Relaxed structures: BiNb2SbS4

Biaxial strain was applied to BiNb2SbS4 in the (0001) plane. Positive strain is tensile. The atoms and the rest of the lattice relaxed, so that the only stress is the imposed one.

BiNb2SbS4 (P-3m1), relaxed in r2SCAN (VASP):
{"group": "P-3m1", "cell": {"a": 3.392, "c": 17.338}, "sites": [["Bi", "1a", 0, 0, 0], ["Nb", "2d", "1/3", "2/3", 0.2528], ["S", "2c", 0, 0, 0.1639], ["S", "2c", 0, 0, 0.3416], ["Sb", "1b", 0, 0, 0.5]]}

BiNb2SbS4 (P-3m1), -1% biaxial strain in the (0001) plane, relaxed in PBE (VASP):
{"group": "P-3m1", "cell": {"a": 3.352, "c": 17.479}, "sites": [["Bi", "1a", 0, 0, 0], ["Nb", "2d", "1/3", "2/3", 0.2528], ["S", "2c", 0, 0, 0.1643], ["S", "2c", 0, 0, 0.3413], ["Sb", "1b", 0, 0, 0.5]]}

BiNb2SbS4 (P-3m1), -0.5% biaxial strain in the (0001) plane, relaxed in PBE (VASP):
{"group": "P-3m1", "cell": {"a": 3.369, "c": 17.45}, "sites": [["Bi", "1a", 0, 0, 0], ["Nb", "2d", "1/3", "2/3", 0.2528], ["S", "2c", 0, 0, 0.1645], ["S", "2c", 0, 0, 0.3411], ["Sb", "1b", 0, 0, 0.5]]}

BiNb2SbS4 (P-3m1), +0.5% biaxial strain in the (0001) plane, relaxed in PBE (VASP):
{"group": "P-3m1", "cell": {"a": 3.403, "c": 17.395}, "sites": [["Bi", "1a", 0, 0, 0], ["Nb", "2d", "1/3", "2/3", 0.2528], ["S", "2c", 0, 0, 0.1649], ["S", "2c", 0, 0, 0.3406], ["Sb", "1b", 0, 0, 0.5]]}

BiNb2SbS4 (P-3m1), +1% biaxial strain in the (0001) plane, relaxed in PBE (VASP):
{"group": "P-3m1", "cell": {"a": 3.42, "c": 17.368}, "sites": [["Bi", "1a", 0, 0, 0], ["Nb", "2d", "1/3", "2/3", 0.2528], ["S", "2c", 0, 0, 0.1651], ["S", "2c", 0, 0, 0.3404], ["Sb", "1b", 0, 0, 0.5]]}

BiNb2SbS4 (P-3m1), +1% biaxial strain in the (0001) plane, relaxed in r2SCAN (VASP):
{"group": "P-3m1", "cell": {"a": 3.426, "c": 17.291}, "sites": [["Bi", "1a", 0, 0, 0], ["Nb", "2d", "1/3", "2/3", 0.2528], ["S", "2c", 0, 0, 0.1643], ["S", "2c", 0, 0, 0.3411], ["Sb", "1b", 0, 0, 0.5]]}

BiNb2SbS4 (P-3m1), +1% biaxial strain in the (0001) plane, other dimensions held, relaxed in PBE (VASP):
{"group": "P-3m1", "cell": {"a": 3.42, "c": 17.422}, "sites": [["Bi", "1a", 0, 0, 0], ["Nb", "2d", "1/3", "2/3", 0.2528], ["S", "2c", 0, 0, 0.1652], ["S", "2c", 0, 0, 0.3403], ["Sb", "1b", 0, 0, 0.5]]}
